Relaxed structures: YSc2Al2N5

In YSc2Al2N5, one Sc atom in 8 (site 2 of 2) was replaced by Zr or Hf. All runs used one cell of 40 atoms, in which the atoms and the lattice relaxed.

Zr substituting for Sc (site 2 of 2) in YSc2Al2N5 (R3m), 1 in 8, relaxed in r2SCAN (VASP):
{"group": "R3m", "cell": {"a": 6.247, "c": 38.361}, "sites": [["Al", "3a", 0, 0, 0.1049], ["Al", "3a", 0, 0, 0.4981], ["Al", "9b", 0.1667, 0.3335, 0.8317], ["Al", "9b", 0.1668, 0.3337, 0.4381], ["N", "3a", 0, 0, 0.1943], ["N", "3a", 0, 0, 0.4096], ["N", "3a", 0, 0, 0.5962], ["N", "3a", 0, 0, 0.8019], ["N", "3a", 0, 0, 0.9983], ["N", "9b", 0.0005, 0.5002, 0.4096], ["N", "9b", 0.0019, 0.501, 0.998], ["N", "9b", 0.1667, 0.3334, 0.1352], ["N", "9b", 0.1669, 0.3339, 0.5277], ["N", "9b", 0.1674, 0.3349, 0.9298], ["Sc", "3a", 0, 0, 0.8952], ["Sc", "9b", 0.1668, 0.3335, 0.6308], ["Sc", "9b", 0.1676, 0.3351, 0.2283], ["Y", "3a", 0, 0, 0.7038], ["Y", "9b", 0.0009, 0.5005, 0.7041], ["Zr", "3a", 0, 0, 0.2974]]}

Zr substituting for Sc (site 2 of 2) in YSc2Al2N5 (R3m), 1 in 8, relaxed in PBE (VASP):
{"group": "R3m", "cell": {"a": 6.279, "c": 38.477}, "sites": [["Al", "3a", 0, 0, 0.1047], ["Al", "3a", 0, 0, 0.4983], ["Al", "9b", 0.1667, 0.3335, 0.8319], ["Al", "9b", 0.1668, 0.3336, 0.4379], ["N", "3a", 0, 0, 0.1946], ["N", "3a", 0, 0, 0.4093], ["N", "3a", 0, 0, 0.5963], ["N", "3a", 0, 0, 0.8019], ["N", "3a", 0, 0, 0.9983], ["N", "9b", 0.0005, 0.5002, 0.4093], ["N", "9b", 0.0018, 0.5009, 0.998], ["N", "9b", 0.1667, 0.3335, 0.1352], ["N", "9b", 0.167, 0.3339, 0.528], ["N", "9b", 0.1674, 0.3348, 0.9299], ["Sc", "3a", 0, 0, 0.8954], ["Sc", "9b", 0.1668, 0.3335, 0.6308], ["Sc", "9b", 0.1676, 0.3351, 0.2285], ["Y", "3a", 0, 0, 0.7037], ["Y", "9b", 0.0009, 0.5004, 0.7039], ["Zr", "3a", 0, 0, 0.2974]]}

Hf substituting for Sc (site 2 of 2) in YSc2Al2N5 (R3m), 1 in 8, relaxed in r2SCAN (VASP):
{"group": "R3m", "cell": {"a": 6.241, "c": 38.322}, "sites": [["Al", "3a", 0, 0, 0.0019], ["Al", "3a", 0, 0, 0.395], ["Al", "9b", 0.0001, 0.5, 0.0016], ["Al", "9b", 0.0006, 0.5003, 0.3952], ["Hf", "3a", 0, 0, 0.2026], ["N", "3a", 0, 0, 0.0904], ["N", "3a", 0, 0, 0.3057], ["N", "3a", 0, 0, 0.5017], ["N", "3a", 0, 0, 0.6981], ["N", "3a", 0, 0, 0.9039], ["N", "9b", 0.0001, 0.5, 0.6981], ["N", "9b", 0.001, 0.5005, 0.3055], ["N", "9b", 0.0041, 0.502, 0.9032], ["N", "9b", 0.1671, 0.3343, 0.4238], ["N", "9b", 0.1689, 0.3377, 0.8357], ["Sc", "3a", 0, 0, 0.6046], ["Sc", "9b", 0.0002, 0.5001, 0.2026], ["Sc", "9b", 0.0016, 0.5008, 0.6049], ["Y", "3a", 0, 0, 0.7965], ["Y", "9b", 0.1671, 0.3341, 0.1293]]}

Hf substituting for Sc (site 2 of 2) in YSc2Al2N5 (R3m), 1 in 8, relaxed in PBE (VASP):
{"group": "R3m", "cell": {"a": 6.274, "c": 38.444}, "sites": [["Al", "3a", 0, 0, 0.0017], ["Al", "3a", 0, 0, 0.3953], ["Al", "9b", 0.0001, 0.5, 0.0014], ["Al", "9b", 0.0005, 0.5003, 0.3955], ["Hf", "3a", 0, 0, 0.2026], ["N", "3a", 0, 0, 0.0907], ["N", "3a", 0, 0, 0.3054], ["N", "3a", 0, 0, 0.5017], ["N", "3a", 0, 0, 0.6981], ["N", "3a", 0, 0, 0.9038], ["N", "9b", 0.0001, 0.5, 0.6981], ["N", "9b", 0.001, 0.5005, 0.3052], ["N", "9b", 0.0037, 0.5018, 0.9032], ["N", "9b", 0.1671, 0.3342, 0.4241], ["N", "9b", 0.1686, 0.3372, 0.8357], ["Sc", "3a", 0, 0, 0.6045], ["Sc", "9b", 0.0002, 0.5001, 0.2025], ["Sc", "9b", 0.0016, 0.5008, 0.6047], ["Y", "3a", 0, 0, 0.7966], ["Y", "9b", 0.1671, 0.3342, 0.1295]]}
